Relaxed structures: ScZn

Films of ScZn with (110) faces were cut to different thicknesses. Each has the bulk's composition, and bare surfaces. The in-plane lattice was held at the bulk's, and all atoms relaxed.

The (110) surface of ScZn (Pm-3m), 7.0 Å film, relaxed in LDA (CP2K):
6
Lattice="3.2595 0 0 0 4.6096 0 0 0 17.6641" pbc="T T F"
Sc 0 2.305 6.532
Zn 1.63 0 6.618
Sc 0 0 8.832
Zn 1.63 2.305 8.832
Zn 1.63 0 11.046
Sc 0 2.305 11.132

The (110) surface of ScZn (Pm-3m), 9.3 Å film, relaxed in LDA (CP2K):
8
Lattice="3.2595 0 0 0 4.6096 0 0 0 19.9962" pbc="T T F"
Sc 0 2.305 6.499
Zn 1.63 0 6.671
Zn 1.63 2.305 8.765
Sc 0 0 8.913
Sc 0 2.305 11.083
Zn 1.63 0 11.231
Zn 1.63 2.305 13.325
Sc 0 0 13.497

The (110) surface of ScZn (Pm-3m), 11.7 Å film, relaxed in LDA (CP2K):
10
Lattice="3.2595 0 0 0 4.6096 0 0 0 22.3282" pbc="T T F"
Sc 0 2.305 6.558
Zn 1.63 0 6.66
Zn 1.63 2.305 8.827
Sc 0 0 8.881
Zn 1.63 0 11.164
Sc 0 2.305 11.164
Sc 0 0 13.447
Zn 1.63 2.305 13.501
Zn 1.63 0 15.668
Sc 0 2.305 15.77

The (110) surface of ScZn (Pm-3m), 14.0 Å film, relaxed in r2SCAN (VASP):
12
Lattice="3.334 0 0 0 4.715 0 0 0 24.6603" pbc="T T F"
Sc 0 2.357 6.409
Zn 1.667 0 6.5
Zn 1.667 2.357 8.748
Sc 0 0 8.816
Sc 0 2.357 11.124
Zn 1.667 0 11.16
Sc 0 0 13.537
Zn 1.667 2.357 13.501
Sc 0 2.357 15.844
Zn 1.667 0 15.912
Zn 1.667 2.357 18.16
Sc 0 0 18.251

The (110) surface of ScZn (Pm-3m), 14.0 Å film, relaxed in PBEsol (VASP):
12
Lattice="3.3026 0 0 0 4.6706 0 0 0 24.6603" pbc="T T F"
Sc 0 2.335 6.474
Zn 1.651 0 6.578
Zn 1.651 2.335 8.785
Sc 0 0 8.857
Sc 0 2.335 11.133
Zn 1.651 0 11.177
Sc 0 0 13.527
Zn 1.651 2.335 13.483
Sc 0 2.335 15.803
Zn 1.651 0 15.875
Zn 1.651 2.335 18.082
Sc 0 0 18.186

The (110) surface of ScZn (Pm-3m), 14.0 Å film, relaxed in LDA (CP2K):
12
Lattice="3.2595 0 0 0 4.6096 0 0 0 24.6603" pbc="T T F"
Sc 0 2.305 6.54
Zn 1.63 0 6.684
Zn 1.63 2.305 8.809
Sc 0 0 8.916
Sc 0 2.305 11.137
Zn 1.63 0 11.213
Zn 1.63 2.305 13.447
Sc 0 0 13.524
Sc 0 2.305 15.744
Zn 1.63 0 15.851
Zn 1.63 2.305 17.976
Sc 0 0 18.12
